Relaxed structures: CaAl2Se4

In CaAl2Se4, every Al atom was replaced by Sc, Ga or In. Each began in the structure of CaAl2Se4, and the atoms and the lattice relaxed within its symmetry.

CaAl2Se4 (I422), relaxed in LDA (VASP):
{"group": "I422", "cell": {"a": 7.341, "c": 6.101}, "sites": [["Al", "4c", 0, 0.5, 0], ["Ca", "2a", 0, 0, 0], ["Se", "8j", 0.1773, 0.3227, 0.75]]}

CaAl2Se4 (I422), relaxed in r2SCAN+D3(BJ)-ATM (our DFT code):
{"group": "I422", "cell": {"a": 7.52, "c": 6.151}, "sites": [["Al", "4c", 0, 0.5, 0], ["Ca", "2a", 0, 0, 0], ["Se", "8j", 0.1721, 0.3279, 0.75]]}

CaAl2Se4 (I422), relaxed in optB88-vdW (SIESTA):
{"group": "I422", "cell": {"a": 7.536, "c": 6.262}, "sites": [["Al", "4c", 0, 0.5, 0], ["Ca", "2a", 0, 0, 0], ["Se", "8j", 0.1747, 0.3253, 0.75]]}

CaSc2Se4 (I422), unstable to distortion according to a learned potential, relaxed in PBEsol (our DFT code):
{"group": "I422", "cell": {"a": 7.348, "c": 6.742}, "sites": [["Ca", "2a", 0, 0, 0], ["Sc", "4c", 0, 0.5, 0], ["Se", "8j", 0.187, 0.313, 0.75]]}

CaSc2Se4 (I422), unstable to distortion according to a learned potential, relaxed in LDA (VASP):
{"group": "I422", "cell": {"a": 7.216, "c": 6.683}, "sites": [["Ca", "2a", 0, 0, 0], ["Sc", "4c", 0, 0.5, 0], ["Se", "8j", 0.1899, 0.3101, 0.75]]}

CaSc2Se4 (I422), unstable to distortion according to a learned potential, relaxed in optB88-vdW (SIESTA):
{"group": "I422", "cell": {"a": 7.415, "c": 6.802}, "sites": [["Ca", "2a", 0, 0, 0], ["Sc", "4c", 0, 0.5, 0], ["Se", "8j", 0.1863, 0.3137, 0.75]]}

CaGa2Se4 (I422), relaxed in PBEsol (our DFT code):
{"group": "I422", "cell": {"a": 7.426, "c": 6.165}, "sites": [["Ca", "2a", 0, 0, 0], ["Ga", "4c", 0, 0.5, 0], ["Se", "8j", 0.1779, 0.3221, 0.75]]}

CaGa2Se4 (I422), relaxed in LDA (VASP):
{"group": "I422", "cell": {"a": 7.319, "c": 6.111}, "sites": [["Ca", "2a", 0, 0, 0], ["Ga", "4c", 0, 0.5, 0], ["Se", "8j", 0.1796, 0.3204, 0.75]]}

CaGa2Se4 (I422), relaxed in optB88-vdW (SIESTA):
{"group": "I422", "cell": {"a": 7.523, "c": 6.311}, "sites": [["Ca", "2a", 0, 0, 0], ["Ga", "4c", 0, 0.5, 0], ["Se", "8j", 0.1786, 0.3214, 0.75]]}

CaIn2Se4 (I422), relaxed in PBEsol (our DFT code):
{"group": "I422", "cell": {"a": 7.521, "c": 6.607}, "sites": [["Ca", "2a", 0, 0, 0], ["In", "4c", 0, 0.5, 0], ["Se", "8j", 0.1894, 0.3106, 0.75]]}

CaIn2Se4 (I422), relaxed in LDA (VASP):
{"group": "I422", "cell": {"a": 7.415, "c": 6.548}, "sites": [["Ca", "2a", 0, 0, 0], ["In", "4c", 0, 0.5, 0], ["Se", "8j", 0.1913, 0.3088, 0.75]]}

CaIn2Se4 (I422), relaxed in r2SCAN+D3(BJ)-ATM (our DFT code):
{"group": "I422", "cell": {"a": 7.59, "c": 6.657}, "sites": [["Ca", "2a", 0, 0, 0], ["In", "4c", 0, 0.5, 0], ["Se", "8j", 0.1862, 0.3138, 0.75]]}

CaIn2Se4 (I422), relaxed in optB88-vdW (SIESTA):
{"group": "I422", "cell": {"a": 7.619, "c": 6.75}, "sites": [["Ca", "2a", 0, 0, 0], ["In", "4c", 0, 0.5, 0], ["Se", "8j", 0.1902, 0.3098, 0.75]]}

CaSc2Se4 (I422), held on the lattice of CaAl2Se4, relaxed in r2SCAN (our DFT code):
{"group": "I422", "cell": {"a": 7.586, "c": 6.173}, "sites": [["Ca", "2a", 0, 0, 0], ["Sc", "4c", 0, 0.5, 0], ["Se", "8j", 0.1873, 0.3127, 0.75]]}

CaSc2Se4 (I422), held on the lattice of CaAl2Se4, relaxed in PBEsol (our DFT code):
{"group": "I422", "cell": {"a": 7.444, "c": 6.137}, "sites": [["Ca", "2a", 0, 0, 0], ["Sc", "4c", 0, 0.5, 0], ["Se", "8j", 0.1916, 0.3084, 0.75]]}

CaSc2Se4 (I422), held on the lattice of CaAl2Se4, relaxed in LDA (VASP):
{"group": "I422", "cell": {"a": 7.341, "c": 6.101}, "sites": [["Ca", "2a", 0, 0, 0], ["Sc", "4c", 0, 0.5, 0], ["Se", "8j", 0.1936, 0.3064, 0.75]]}

CaSc2Se4 (I422), held on the lattice of CaAl2Se4, relaxed in optB88-vdW (SIESTA):
{"group": "I422", "cell": {"a": 7.535, "c": 6.262}, "sites": [["Ca", "2a", 0, 0, 0], ["Sc", "4c", 0, 0.5, 0], ["Se", "8j", 0.1891, 0.3109, 0.75]]}
